Relaxed structures: FePtCu2

One point defect at a time was put into FePtCu2: Fe vacancy; Fe-on-Cu antisite (site 1 of 2); Pt-on-Cu antisite (site 1 of 2). The perfect cell has 32 atoms. Its lattice was held, and the atoms relaxed.

FePtCu2 (I-4m2), spin-polarized, relaxed in r2SCAN:
{"group": "I-4m2", "cell": {"a": 3.759, "c": 7.241}, "sites": [["Cu", "2b", 0, 0, 0.5], ["Cu", "2d", 0, 0.5, 0.75], ["Fe", "2a", 0, 0, 0], ["Pt", "2c", 0, 0.5, 0.25]]}

A neutral Fe vacancy in FePtCu2 (I-4m2), 32-atom cell, spin-polarized, relaxed in r2SCAN:
{"group": "I-4m2", "cell": {"a": 7.518, "c": 14.482}, "sites": [["Cu", "2c", 0, 0.5, 0.25], ["Cu", "2d", 0, 0.5, 0.75], ["Cu", "4e", 0, 0, 0.2501], ["Cu", "8g", 0.2454, 0.2454, 0], ["Cu", "8i", 0, 0.2445, 0.8777], ["Cu", "8i", 0, 0.249, 0.3758], ["Fe", "2b", 0, 0, 0.5], ["Fe", "4f", 0, 0.5, 0.001], ["Fe", "8h", 0.2481, 0.2519, 0.75], ["Pt", "8i", 0, 0.2505, 0.1267], ["Pt", "8i", 0, 0.2517, 0.6239]]}

A neutral Fe vacancy in FePtCu2 (I-4m2), 32-atom cell, spin-polarized, relaxed in PBEsol:
{"group": "I-4m2", "cell": {"a": 7.379, "c": 14.614}, "sites": [["Cu", "2c", 0, 0.5, 0.25], ["Cu", "2d", 0, 0.5, 0.75], ["Cu", "4e", 0, 0, 0.2503], ["Cu", "8g", 0.2458, 0.2458, 0], ["Cu", "8i", 0, 0.2453, 0.8775], ["Cu", "8i", 0, 0.2486, 0.3757], ["Fe", "2b", 0, 0, 0.5], ["Fe", "4f", 0, 0.5, 0.0015], ["Fe", "8h", 0.2475, 0.2525, 0.75], ["Pt", "8i", 0, 0.2508, 0.1264], ["Pt", "8i", 0, 0.2521, 0.6236]]}

A neutral Fe-on-Cu antisite (site 1 of 2) in FePtCu2 (I-4m2), 32-atom cell, spin-polarized, relaxed in r2SCAN:
{"group": "I-4m2", "cell": {"a": 7.518, "c": 14.482}, "sites": [["Cu", "2a", 0, 0, 0], ["Cu", "4f", 0, 0.5, 0.0008], ["Cu", "8h", 0.2493, 0.2507, 0.75], ["Cu", "8i", 0, 0.2506, 0.1253], ["Cu", "8i", 0, 0.2519, 0.6265], ["Fe", "2b", 0, 0, 0.5], ["Fe", "2c", 0, 0.5, 0.25], ["Fe", "2d", 0, 0.5, 0.75], ["Fe", "4e", 0, 0, 0.2496], ["Fe", "8g", 0.2468, 0.2468, 0.5], ["Pt", "8i", 0, 0.2494, 0.374], ["Pt", "8i", 0, 0.2496, 0.8754]]}

A neutral Fe-on-Cu antisite (site 1 of 2) in FePtCu2 (I-4m2), 32-atom cell, spin-polarized, relaxed in PBEsol:
{"group": "I-4m2", "cell": {"a": 7.379, "c": 14.614}, "sites": [["Cu", "2d", 0, 0.5, 0.75], ["Cu", "4e", 0, 0, 0.2495], ["Cu", "8g", 0.249, 0.249, 0.5], ["Cu", "8i", 0, 0.2493, 0.3758], ["Cu", "8i", 0, 0.2494, 0.8747], ["Fe", "2a", 0, 0, 0], ["Fe", "2b", 0, 0, 0.5], ["Fe", "2c", 0, 0.5, 0.25], ["Fe", "4f", 0, 0.5, 0.5005], ["Fe", "8h", 0.2451, 0.2549, 0.25], ["Pt", "8i", 0, 0.2503, 0.6256], ["Pt", "8i", 0, 0.2506, 0.1239]]}

A neutral Pt-on-Cu antisite (site 1 of 2) in FePtCu2 (I-4m2), 32-atom cell, spin-polarized, relaxed in r2SCAN:
{"group": "I-4m2", "cell": {"a": 7.518, "c": 14.482}, "sites": [["Cu", "2a", 0, 0, 0], ["Cu", "4f", 0, 0.5, 0.0015], ["Cu", "8h", 0.2471, 0.2529, 0.75], ["Cu", "8i", 0, 0.2481, 0.1254], ["Cu", "8i", 0, 0.2519, 0.6272], ["Fe", "2c", 0, 0.5, 0.25], ["Fe", "2d", 0, 0.5, 0.75], ["Fe", "4e", 0, 0, 0.2489], ["Fe", "8g", 0.2486, 0.2486, 0.5], ["Pt", "2b", 0, 0, 0.5], ["Pt", "8i", 0, 0.2505, 0.8756], ["Pt", "8i", 0, 0.2556, 0.3696]]}

A neutral Pt-on-Cu antisite (site 1 of 2) in FePtCu2 (I-4m2), 32-atom cell, spin-polarized, relaxed in PBEsol:
{"group": "I-4m2", "cell": {"a": 7.379, "c": 14.614}, "sites": [["Cu", "2a", 0, 0, 0], ["Cu", "4f", 0, 0.5, 0], ["Cu", "8h", 0.2482, 0.2518, 0.75], ["Cu", "8i", 0, 0.2483, 0.1249], ["Cu", "8i", 0, 0.2512, 0.6269], ["Fe", "2c", 0, 0.5, 0.25], ["Fe", "2d", 0, 0.5, 0.75], ["Fe", "4e", 0, 0, 0.2493], ["Fe", "8g", 0.2498, 0.2498, 0.5], ["Pt", "2b", 0, 0, 0.5], ["Pt", "8i", 0, 0.2498, 0.8753], ["Pt", "8i", 0, 0.2563, 0.3712]]}
